Relaxed structures: MoB3

Biaxial strain was applied to MoB3 in the (0001) plane. Positive strain is tensile. The atoms and the rest of the lattice relaxed, so that the only stress is the imposed one.

MoB3 (R-3m), relaxed in SCAN+rVV10 (VASP):
{"group": "R-3m", "cell": {"a": 5.19, "c": 9.35}, "sites": [["B", "18f", 0, 0.335, 0], ["Mo", "6c", 0, 0, 0.1647]]}

MoB3 (R-3m), relaxed in HSE12s (our DFT code):
{"group": "R-3m", "cell": {"a": 5.184, "c": 9.241}, "sites": [["B", "18f", 0, 0.3346, 0], ["Mo", "6c", 0, 0, 0.1648]]}

MoB3 (R-3m), +0.8% biaxial strain in the (0001) plane, relaxed in r2SCAN (our DFT code):
{"group": "R-3m", "cell": {"a": 5.248, "c": 9.297}, "sites": [["B", "18f", 0, 0.3349, 0], ["Mo", "6c", 0, 0, 0.1647]]}

MoB3 (R-3m), +0.8% biaxial strain in the (0001) plane, relaxed in PBEsol (our DFT code):
{"group": "R-3m", "cell": {"a": 5.244, "c": 9.197}, "sites": [["B", "18f", 0, 0.335, 0], ["Mo", "6c", 0, 0, 0.1649]]}

MoB3 (R-3m), +0.8% biaxial strain in the (0001) plane, relaxed in SCAN+rVV10 (VASP):
{"group": "R-3m", "cell": {"a": 5.231, "c": 9.294}, "sites": [["B", "18f", 0, 0.335, 0], ["Mo", "6c", 0, 0, 0.1647]]}

MoB3 (R-3m), +0.8% biaxial strain in the (0001) plane, relaxed in HSE06 (our DFT code):
{"group": "R-3m", "cell": {"a": 5.234, "c": 9.211}, "sites": [["B", "18f", 0, 0.3346, 0], ["Mo", "6c", 0, 0, 0.1648]]}

MoB3 (R-3m), +0.8% biaxial strain in the (0001) plane, relaxed in HSE12s (our DFT code):
{"group": "R-3m", "cell": {"a": 5.225, "c": 9.188}, "sites": [["B", "18f", 0, 0.3346, 0], ["Mo", "6c", 0, 0, 0.1648]]}

MoB3 (R-3m), +1.6% biaxial strain in the (0001) plane, relaxed in r2SCAN (our DFT code):
{"group": "R-3m", "cell": {"a": 5.289, "c": 9.245}, "sites": [["B", "18f", 0, 0.3348, 0], ["Mo", "6c", 0, 0, 0.1647]]}

MoB3 (R-3m), +1.6% biaxial strain in the (0001) plane, relaxed in PBEsol (our DFT code):
{"group": "R-3m", "cell": {"a": 5.286, "c": 9.145}, "sites": [["B", "18f", 0, 0.335, 0], ["Mo", "6c", 0, 0, 0.1649]]}

MoB3 (R-3m), +1.6% biaxial strain in the (0001) plane, relaxed in SCAN+rVV10 (VASP):
{"group": "R-3m", "cell": {"a": 5.273, "c": 9.24}, "sites": [["B", "18f", 0, 0.335, 0], ["Mo", "6c", 0, 0, 0.1646]]}

MoB3 (R-3m), +1.6% biaxial strain in the (0001) plane, relaxed in HSE06 (our DFT code):
{"group": "R-3m", "cell": {"a": 5.276, "c": 9.159}, "sites": [["B", "18f", 0, 0.3346, 0], ["Mo", "6c", 0, 0, 0.1648]]}

MoB3 (R-3m), +1.6% biaxial strain in the (0001) plane, relaxed in HSE12s (our DFT code):
{"group": "R-3m", "cell": {"a": 5.267, "c": 9.138}, "sites": [["B", "18f", 0, 0.3345, 0], ["Mo", "6c", 0, 0, 0.1648]]}

MoB3 (R-3m), +2.4% biaxial strain in the (0001) plane, relaxed in r2SCAN (our DFT code):
{"group": "R-3m", "cell": {"a": 5.331, "c": 9.195}, "sites": [["B", "18f", 0, 0.3347, 0], ["Mo", "6c", 0, 0, 0.1647]]}

MoB3 (R-3m), +2.4% biaxial strain in the (0001) plane, relaxed in PBEsol (our DFT code):
{"group": "R-3m", "cell": {"a": 5.327, "c": 9.092}, "sites": [["B", "18f", 0, 0.3349, 0], ["Mo", "6c", 0, 0, 0.165]]}

MoB3 (R-3m), +2.4% biaxial strain in the (0001) plane, relaxed in SCAN+rVV10 (VASP):
{"group": "R-3m", "cell": {"a": 5.314, "c": 9.188}, "sites": [["B", "18f", 0, 0.3349, 0], ["Mo", "6c", 0, 0, 0.1646]]}

MoB3 (R-3m), +2.4% biaxial strain in the (0001) plane, relaxed in HSE06 (our DFT code):
{"group": "R-3m", "cell": {"a": 5.317, "c": 9.109}, "sites": [["B", "18f", 0, 0.3345, 0], ["Mo", "6c", 0, 0, 0.1648]]}

MoB3 (R-3m), +2.4% biaxial strain in the (0001) plane, relaxed in HSE12s (our DFT code):
{"group": "R-3m", "cell": {"a": 5.308, "c": 9.088}, "sites": [["B", "18f", 0, 0.3344, 0], ["Mo", "6c", 0, 0, 0.1648]]}

MoB3 (R-3m), +2.4% biaxial strain in the (0001) plane, other dimensions held, relaxed in r2SCAN (our DFT code):
{"group": "R-3m", "cell": {"a": 5.331, "c": 9.35}, "sites": [["B", "18f", 0, 0.3344, 0], ["Mo", "6c", 0, 0, 0.1646]]}

MoB3 (R-3m), +2.4% biaxial strain in the (0001) plane, other dimensions held, relaxed in PBEsol (our DFT code):
{"group": "R-3m", "cell": {"a": 5.327, "c": 9.252}, "sites": [["B", "18f", 0, 0.3345, 0], ["Mo", "6c", 0, 0, 0.1648]]}

MoB3 (R-3m), +2.4% biaxial strain in the (0001) plane, other dimensions held, relaxed in SCAN+rVV10 (VASP):
{"group": "R-3m", "cell": {"a": 5.314, "c": 9.35}, "sites": [["B", "18f", 0, 0.3345, 0], ["Mo", "6c", 0, 0, 0.1646]]}

MoB3 (R-3m), +2.4% biaxial strain in the (0001) plane, other dimensions held, relaxed in HSE06 (our DFT code):
{"group": "R-3m", "cell": {"a": 5.317, "c": 9.265}, "sites": [["B", "18f", 0, 0.3341, 0], ["Mo", "6c", 0, 0, 0.1647]]}

MoB3 (R-3m), +2.4% biaxial strain in the (0001) plane, other dimensions held, relaxed in HSE12s (our DFT code):
{"group": "R-3m", "cell": {"a": 5.308, "c": 9.241}, "sites": [["B", "18f", 0, 0.334, 0], ["Mo", "6c", 0, 0, 0.1647]]}
